Relaxed structures: Zn2SiO4

In Zn2SiO4, one Zn atom in 8 was replaced by Ca, Sc or Zr. All runs used one cell of 28 atoms, in which the atoms and the lattice relaxed.

Zn2SiO4 (I-42d), relaxed in SOGGA (VASP):
{"group": "I-42d", "cell": {"a": 7.024, "c": 6.422}, "sites": [["O", "16e", 0.0139, 0.1948, 0.8579], ["Si", "4a", 0, 0, 0], ["Zn", "8d", 0.1582, 0.75, 0.625]]}

Zn2SiO4 (I-42d), relaxed in HSE12s (our DFT code):
{"group": "I-42d", "cell": {"a": 6.994, "c": 6.45}, "sites": [["O", "16e", 0.0151, 0.1918, 0.8581], ["Si", "4a", 0, 0, 0], ["Zn", "8d", 0.1559, 0.75, 0.625]]}

Ca substituting for Zn in Zn2SiO4 (I-42d), 1 in 8, relaxed in r2SCAN (our DFT code):
28
Lattice="-0.0773 0 6.4941 0 6.9902 0 -7.1784 0 0.0842" pbc="T T T"
O -1.363 3.415 0.799
Zn -4.742 5.31 0.812
O -5.798 0.017 0.876
Zn -2.361 1.717 0.909
O -5.841 3.689 0.899
O -1.348 0.035 1.02
Si -7.179 3.542 1.805
O -3.739 2.158 2.297
O -3.509 4.879 2.263
Zn -5.413 1.116 2.498
Zn -1.824 5.812 2.456
O -7.087 2.158 2.7
O -0.138 4.879 2.65
Si -3.646 3.542 3.192
O -2.299 0.035 3.893
Zn -1.286 1.717 4.003
O -5.027 0.017 4.121
O -2.285 3.415 4.114
O -4.984 3.689 4.098
Zn -6.084 5.31 4.185
Si -3.564 6.954 4.914
O -0.235 1.289 5.568
O -0.189 5.58 5.601
Ca -5.451 2.269 5.746
Zn -1.862 4.507 5.703
O -3.49 1.289 5.839
O -3.536 5.58 5.806
Si -0.161 6.954 6.493

Ca substituting for Zn in Zn2SiO4 (I-42d), 1 in 8, relaxed in PBEsol (our DFT code):
28
Lattice="-0.0789 0 6.4827 0 7.0005 0 -7.1721 0 0.0859" pbc="T T T"
O -1.37 3.417 0.792
Zn -4.742 5.318 0.812
O -5.784 0.014 0.882
Zn -2.359 1.721 0.907
O -5.826 3.691 0.895
O -1.358 0.038 1.018
Si -7.173 3.546 1.803
O -3.736 2.153 2.293
O -3.505 4.893 2.259
Zn -5.409 1.12 2.495
Zn -1.823 5.822 2.452
O -0.14 4.893 2.646
O -7.081 2.153 2.698
Si -3.644 3.546 3.188
O -2.287 0.038 3.887
Zn -1.286 1.721 3.998
O -5.034 0.014 4.109
O -2.275 3.417 4.113
O -4.992 3.691 4.096
Zn -6.075 5.318 4.179
Si -3.563 6.964 4.906
O -0.226 1.299 5.557
O -0.188 5.58 5.59
Ca -5.448 2.278 5.737
Zn -1.862 4.52 5.694
O -3.499 1.299 5.831
O -3.536 5.58 5.798
Si -0.161 6.964 6.481

Ca substituting for Zn in Zn2SiO4 (I-42d), 1 in 8, relaxed in SOGGA (VASP):
28
Lattice="-0.082 0 6.4793 0 6.9933 0 -7.1824 0 0.0892" pbc="T T T"
O -1.379 3.428 0.802
Zn -4.762 5.312 0.807
O -5.79 0.026 0.876
Zn -2.352 1.719 0.912
O -5.832 3.676 0.897
O -1.364 0.027 1.019
Si -7.182 3.543 1.807
O -3.735 2.145 2.294
O -3.527 4.896 2.261
Zn -5.418 1.126 2.497
Zn -1.826 5.796 2.452
O -0.126 4.896 2.643
O -7.1 2.145 2.699
Si -3.653 3.543 3.187
O -2.288 0.027 3.885
Zn -1.3 1.719 3.993
O -5.045 0.026 4.117
O -2.274 3.428 4.102
O -5.003 3.676 4.096
Zn -6.073 5.312 4.186
Si -3.567 6.959 4.905
O -0.244 1.306 5.56
O -0.183 5.57 5.589
Ca -5.459 2.258 5.736
Zn -1.867 4.522 5.692
O -3.491 1.306 5.823
O -3.551 5.57 5.795
Si -0.167 6.959 6.479

Ca substituting for Zn in Zn2SiO4 (I-42d), 1 in 8, relaxed in r2SCAN+rVV10 (our DFT code):
28
Lattice="-0.0797 0 6.4765 0 6.9517 0 -7.1682 0 0.0867" pbc="T T T"
O -1.369 3.409 0.81
Zn -4.742 5.28 0.804
O -5.786 0.029 0.865
Zn -2.355 1.708 0.914
O -5.831 3.658 0.895
O -1.35 0.026 1.019
Si -7.166 3.523 1.803
O -3.732 2.138 2.293
O -3.522 4.863 2.261
Zn -5.406 1.107 2.494
Zn -1.822 5.764 2.45
O -0.122 4.863 2.64
O -7.08 2.138 2.694
Si -3.646 3.523 3.185
O -2.293 0.026 3.881
Zn -1.289 1.708 3.986
O -5.026 0.029 4.123
O -2.274 3.409 4.091
O -4.981 3.658 4.093
Zn -6.07 5.28 4.184
Si -3.556 6.918 4.901
O -0.252 1.295 5.559
O -0.188 5.544 5.586
Ca -5.446 2.239 5.732
Zn -1.862 4.48 5.689
O -3.472 1.295 5.818
O -3.536 5.544 5.791
Si -0.167 6.918 6.476

Ca substituting for Zn in Zn2SiO4 (I-42d), 1 in 8, relaxed in HSE06 (our DFT code):
28
Lattice="-0.0717 0 6.5224 0 7.0315 0 -7.179 0 0.0784" pbc="T T T"
O -1.352 3.426 0.787
Zn -4.737 5.339 0.824
O -5.805 0.004 0.892
Zn -2.364 1.729 0.896
O -5.845 3.714 0.901
O -1.344 0.041 1.014
Si -7.184 3.56 1.804
O -3.734 2.18 2.307
O -3.493 4.893 2.274
Zn -5.411 1.13 2.505
Zn -1.822 5.866 2.465
O -7.089 2.18 2.702
O -0.15 4.893 2.657
Si -3.638 3.56 3.206
O -2.299 0.041 3.917
Zn -1.279 1.729 4.035
O -5.017 0.004 4.117
O -2.291 3.426 4.144
O -4.978 3.714 4.109
Zn -6.086 5.339 4.185
Si -3.569 6.993 4.931
O -0.206 1.282 5.591
O -0.18 5.623 5.626
Zn -1.858 4.544 5.727
Ca -5.447 2.305 5.766
O -3.535 5.623 5.828
O -3.509 1.282 5.863
Si -0.146 6.993 6.522

Ca substituting for Zn in Zn2SiO4 (I-42d), 1 in 8, relaxed in HSE12s (our DFT code):
28
Lattice="-0.0705 0 6.5004 0 6.9956 0 -7.1433 0 0.0772" pbc="T T T"
Si -0.073 6.957 0.001
O -1.344 3.41 0.785
Zn -4.71 5.311 0.821
O -5.777 0.005 0.888
Zn -2.352 1.72 0.892
O -5.816 3.694 0.9
O -1.336 0.039 1.01
Si -7.149 3.541 1.797
O -3.712 2.17 2.3
O -3.477 4.867 2.266
Zn -5.384 1.124 2.496
Zn -1.812 5.837 2.457
O -0.148 4.867 2.648
O -7.056 2.17 2.691
Si -3.619 3.541 3.194
O -2.289 0.039 3.904
Zn -1.272 1.72 4.022
O -4.99 0.005 4.103
O -2.281 3.41 4.129
O -4.951 3.694 4.091
Zn -6.057 5.311 4.17
Si -3.551 6.957 4.913
O -0.208 1.274 5.574
O -0.177 5.595 5.608
Ca -5.419 2.293 5.746
Zn -1.847 4.52 5.707
O -3.487 1.274 5.841
O -3.518 5.595 5.806

Sc substituting for Zn in Zn2SiO4 (I-42d), 1 in 8, relaxed in r2SCAN (our DFT code):
28
Lattice="0.013 0 6.4969 0 6.8848 0 -7.2249 0 -0.0145" pbc="T T T"
O -5.861 3.492 0.622
O -5.813 0.097 0.685
O -1.364 3.373 0.773
Zn -4.76 5.207 0.783
Zn -2.422 1.716 0.92
O -1.361 0.067 0.962
Si -7.19 3.458 1.611
O -3.763 2.127 2.294
O -3.601 4.835 2.349
Zn -5.414 1.03 2.425
Zn -1.801 5.704 2.433
O -0.001 4.835 2.517
O -7.065 2.127 2.557
Si -3.638 3.458 3.239
O -2.242 0.067 3.904
Zn -1.181 1.716 3.945
O -2.239 3.373 4.093
Zn -6.068 5.207 4.068
O -5.015 0.097 4.166
O -4.966 3.492 4.229
Si -3.525 6.87 4.897
O -0.053 1.344 5.528
O -0.123 5.515 5.564
Sc -5.407 2.107 5.674
Zn -1.795 4.459 5.681
O -3.536 1.344 5.834
O -3.467 5.515 5.798
Si -0.065 6.87 6.465

Sc substituting for Zn in Zn2SiO4 (I-42d), 1 in 8, relaxed in PBEsol (our DFT code):
28
Lattice="0.005 0 6.473 0 6.8886 0 -7.2324 0 -0.0056" pbc="T T T"
O -5.86 3.487 0.624
O -5.805 0.095 0.701
O -1.377 3.376 0.765
Zn -4.774 5.206 0.782
Zn -2.421 1.718 0.917
O -1.373 0.066 0.96
Si -7.201 3.461 1.613
O -3.766 2.121 2.285
O -3.611 4.85 2.346
Zn -5.422 1.047 2.423
Zn -1.806 5.699 2.426
O -0.001 4.85 2.506
O -7.078 2.121 2.561
Si -3.644 3.461 3.233
O -2.239 0.066 3.892
Zn -1.192 1.718 3.935
O -5.04 0.095 4.146
O -2.236 3.376 4.087
Zn -6.071 5.206 4.064
O -4.984 3.487 4.222
Si -3.54 6.871 4.877
O -0.05 1.351 5.51
O -0.121 5.507 5.546
Sc -5.42 2.109 5.66
Zn -1.804 4.478 5.663
O -3.557 1.351 5.815
O -3.487 5.507 5.779
Si -0.068 6.871 6.448

Sc substituting for Zn in Zn2SiO4 (I-42d), 1 in 8, relaxed in SOGGA (VASP):
28
Lattice="0.0034 0 6.4679 0 6.8738 0 -7.2461 0 -0.0037" pbc="T T T"
O -5.871 3.472 0.623
O -5.813 0.11 0.687
O -1.385 3.383 0.777
Zn -4.797 5.195 0.779
Zn -2.417 1.713 0.924
O -1.378 0.054 0.962
Si -7.211 3.455 1.614
O -3.771 2.111 2.286
O -3.636 4.85 2.347
Zn -5.433 1.045 2.423
Zn -1.81 5.664 2.425
O -7.231 4.85 2.498
O -7.095 2.111 2.56
Si -3.656 3.455 3.232
O -2.243 0.054 3.888
Zn -1.203 1.713 3.925
O -2.236 3.383 4.072
Zn -6.07 5.195 4.067
O -5.053 0.11 4.158
O -4.996 3.472 4.222
Si -3.543 6.858 4.876
O -0.066 1.355 5.506
O -0.115 5.488 5.541
Sc -5.432 2.086 5.657
Zn -1.809 4.474 5.658
O -3.551 1.355 5.811
O -3.502 5.488 5.776
Si -0.074 6.858 6.441

Sc substituting for Zn in Zn2SiO4 (I-42d), 1 in 8, relaxed in r2SCAN+rVV10 (our DFT code):
28
Lattice="0.0124 0 6.4854 0 6.8435 0 -7.2095 0 -0.0139" pbc="T T T"
O -5.845 3.467 0.619
O -5.797 0.111 0.668
O -1.366 3.362 0.783
Zn -4.754 5.178 0.779
Zn -2.416 1.705 0.926
O -1.362 0.058 0.961
Si -7.169 3.439 1.61
O -3.757 2.107 2.292
O -3.608 4.817 2.348
Zn -5.402 1.011 2.422
Zn -1.798 5.655 2.429
O -7.197 4.817 2.495
O -7.047 2.107 2.551
Si -3.636 3.439 3.233
O -2.233 0.058 3.896
Zn -1.18 1.705 3.932
O -2.229 3.362 4.074
Zn -6.051 5.178 4.064
O -5.008 0.111 4.175
O -4.96 3.467 4.224
Si -3.513 6.83 4.891
O -0.068 1.347 5.521
O -0.12 5.474 5.554
Sc -5.396 2.084 5.664
Zn -1.791 4.426 5.671
O -3.515 1.347 5.822
O -3.463 5.474 5.788
Si -0.07 6.83 6.452

Sc substituting for Zn in Zn2SiO4 (I-42d), 1 in 8, relaxed in HSE06 (our DFT code):
28
Lattice="0.0287 0 6.5305 0 6.9076 0 -7.2374 0 -0.032" pbc="T T T"
O -5.872 3.491 0.612
O -5.828 0.101 0.673
O -1.352 3.375 0.755
Zn -4.765 5.225 0.793
Zn -2.425 1.725 0.906
O -1.356 0.072 0.952
Si -7.204 3.463 1.595
O -3.751 2.136 2.304
Zn -5.417 1.045 2.425
O -3.586 4.833 2.358
Zn -1.799 5.739 2.441
O -7.084 2.136 2.546
O -0.011 4.833 2.524
Si -3.63 3.463 3.254
O -2.241 0.072 3.93
Zn -1.172 1.725 3.976
O -2.245 3.375 4.127
Zn -6.069 5.225 4.057
O -5.006 0.101 4.177
O -4.963 3.491 4.238
Si -3.527 6.895 4.919
O -0.024 1.344 5.552
O -0.106 5.544 5.588
Sc -5.403 2.119 5.69
Zn -1.784 4.488 5.706
O -3.462 5.544 5.824
O -3.544 1.344 5.86
Si -0.042 6.895 6.493

Zr substituting for Zn in Zn2SiO4 (I-42d), 1 in 8, relaxed in r2SCAN (our DFT code):
28
Lattice="0.2934 0 6.764 0 6.6028 0 -7.3351 0 -0.3218" pbc="T T T"
O -6.037 0.329 0.137
O -5.88 3.405 0.463
O -1.225 3.162 0.664
O -1.377 0.009 0.795
Zn -2.439 1.659 0.893
Zn -4.784 5.186 1.029
Si 0.064 3.241 1.681
O -3.308 4.499 2.243
Zn -5.391 0.669 2.295
O -7.078 1.891 2.264
O -3.705 1.891 2.326
Zn -1.724 5.575 2.456
O -0.139 4.499 2.669
Si -3.512 3.241 3.231
Zn -5.999 5.186 3.561
Zn -1.009 1.659 4.019
O -2.07 0.009 4.117
O -4.902 3.405 4.127
O -2.222 3.162 4.248
O -4.746 0.329 4.454
Si -3.317 0.002 5.166
O 0.149 1.386 5.566
O 0.126 5.272 5.579
Zr -5.245 2.057 5.677
Zn -1.577 4.251 5.838
O -3.303 1.386 6.11
O -3.28 5.272 6.097
Si 0.163 0.002 6.51

Zr substituting for Zn in Zn2SiO4 (I-42d), 1 in 8, relaxed in PBEsol (our DFT code):
28
Lattice="0.2876 0 6.7486 0 6.6059 0 -7.3326 0 -0.3148" pbc="T T T"
O -6.021 0.327 0.149
O -5.873 3.404 0.459
O -1.237 3.165 0.657
O -1.386 0.011 0.799
Zn -2.44 1.662 0.895
Zn -4.789 5.184 1.027
Si 0.063 3.241 1.674
O -3.314 4.511 2.241
Zn -5.392 0.669 2.295
O -7.072 1.885 2.269
O -3.711 1.885 2.32
Zn -1.725 5.574 2.452
O -0.137 4.511 2.663
Si -3.513 3.241 3.23
Zn -5.994 5.184 3.562
Zn -1.01 1.662 4.009
O -2.065 0.011 4.105
O -4.91 3.404 4.13
O -2.213 3.165 4.248
O -4.762 0.327 4.44
Si -3.322 0.001 5.154
O 0.151 1.395 5.556
O 0.123 5.267 5.565
Zr -5.248 2.056 5.669
Zn -1.582 4.263 5.826
O -3.314 1.395 6.096
O -3.286 5.267 6.088
Si 0.159 0.001 6.499

Zr substituting for Zn in Zn2SiO4 (I-42d), 1 in 8, relaxed in SOGGA (VASP):
28
Lattice="0.2841 0 6.745 0 6.6005 0 -7.3291 0 -0.311" pbc="T T T"
O -6.008 0.332 0.154
O -5.867 3.402 0.467
O -1.237 3.168 0.654
O -1.384 0.004 0.794
Zn -2.435 1.659 0.896
Zn -4.799 5.182 1.034
Si 0.062 3.237 1.676
O -3.313 4.502 2.231
Zn -5.39 0.668 2.296
O -7.072 1.873 2.267
O -3.708 1.873 2.325
Zn -1.726 5.568 2.452
O -0.138 4.502 2.673
Si -3.513 3.237 3.228
Zn -5.981 5.182 3.558
Zn -1.016 1.659 4.007
O -2.067 0.004 4.109
O -4.914 3.402 4.125
O -2.215 3.168 4.249
O -4.772 0.332 4.438
Si -3.33 0.001 5.155
O 0.149 1.4 5.556
O 0.133 5.259 5.559
Zr -5.248 2.062 5.669
Zn -1.584 4.27 5.824
O -3.316 1.4 6.092
O -3.3 5.259 6.089
Si 0.163 0.001 6.493

Zr substituting for Zn in Zn2SiO4 (I-42d), 1 in 8, relaxed in r2SCAN+rVV10 (our DFT code):
28
Lattice="0.2861 0 6.7507 0 6.5707 0 -7.3073 0 -0.3144" pbc="T T T"
O -6.005 0.33 0.144
O -5.854 3.394 0.476
O -1.221 3.15 0.664
O -1.374 0 0.789
Zn -2.43 1.65 0.895
Zn -4.771 5.169 1.032
Si 0.063 3.225 1.684
O -3.294 4.474 2.227
Zn -5.373 0.666 2.296
O -7.054 1.871 2.265
O -3.693 1.871 2.326
Zn -1.72 5.553 2.453
O -0.145 4.474 2.679
Si -3.502 3.225 3.222
Zn -5.976 5.169 3.559
Zn -1.009 1.65 4.011
O -2.065 0 4.116
O -4.893 3.394 4.115
O -2.218 3.15 4.242
O -4.741 0.33 4.448
Si -3.314 6.569 5.16
O 0.14 1.386 5.559
O 0.13 5.237 5.568
Zr -5.23 2.062 5.671
Zn -1.576 4.228 5.828
O -3.293 1.386 6.097
O -3.283 5.237 6.089
Si 0.161 6.569 6.497

Zr substituting for Zn in Zn2SiO4 (I-42d), 1 in 8, relaxed in HSE06 (our DFT code):
28
Lattice="0.3082 0 6.7692 0 6.6625 0 -7.3582 0 -0.3371" pbc="T T T"
O -6.065 0.339 0.121
O -5.907 3.409 0.43
O -1.23 3.19 0.656
O -1.376 0.019 0.799
Zn -2.44 1.677 0.88
Zn -4.788 5.213 1.016
Si 0.064 3.265 1.668
O -7.107 1.925 2.247
Zn -5.403 0.697 2.286
O -3.699 1.925 2.324
O -3.32 4.534 2.263
Zn -1.724 5.611 2.454
O -0.128 4.534 2.645
Si -3.511 3.265 3.24
Zn -6.018 5.213 3.556
Zn -1.008 1.677 4.028
O -2.072 0.019 4.11
O -4.899 3.409 4.141
O -2.218 3.19 4.252
O -4.741 0.339 4.451
Si -3.314 0.011 5.161
O 0.17 1.39 5.569
O 0.129 5.343 5.585
Zr -5.249 2.046 5.67
Zn -1.57 4.306 5.839
O -3.309 1.39 6.109
O -3.268 5.343 6.093
Si 0.174 0.011 6.516

Zr substituting for Zn in Zn2SiO4 (I-42d), 1 in 8, relaxed in HSE12s (our DFT code):
28
Lattice="0.3047 0 6.7419 0 6.6421 0 -7.3183 0 -0.3336" pbc="T T T"
O -6.031 0.345 0.121
O -5.876 3.4 0.434
O -1.221 3.179 0.653
O -1.365 0.02 0.798
Zn -2.426 1.67 0.876
Zn -4.758 5.189 1.007
Si 0.062 3.255 1.663
O -7.073 1.921 2.239
O -3.298 4.512 2.25
Zn -5.375 0.701 2.278
O -3.676 1.921 2.317
Zn -1.715 5.595 2.445
O -0.133 4.512 2.64
Si -3.492 3.255 3.226
Zn -5.991 5.189 3.549
Zn -1.005 1.67 4.014
O -2.065 0.02 4.092
O -4.873 3.4 4.122
O -2.209 3.179 4.237
O -4.718 0.345 4.435
Si -3.299 0.013 5.14
O 0.163 1.383 5.549
Zr -5.222 2.042 5.649
O 0.126 5.332 5.567
Zn -1.563 4.29 5.816
O -3.289 1.383 6.083
O -3.252 5.332 6.065
Si 0.173 0.013 6.492
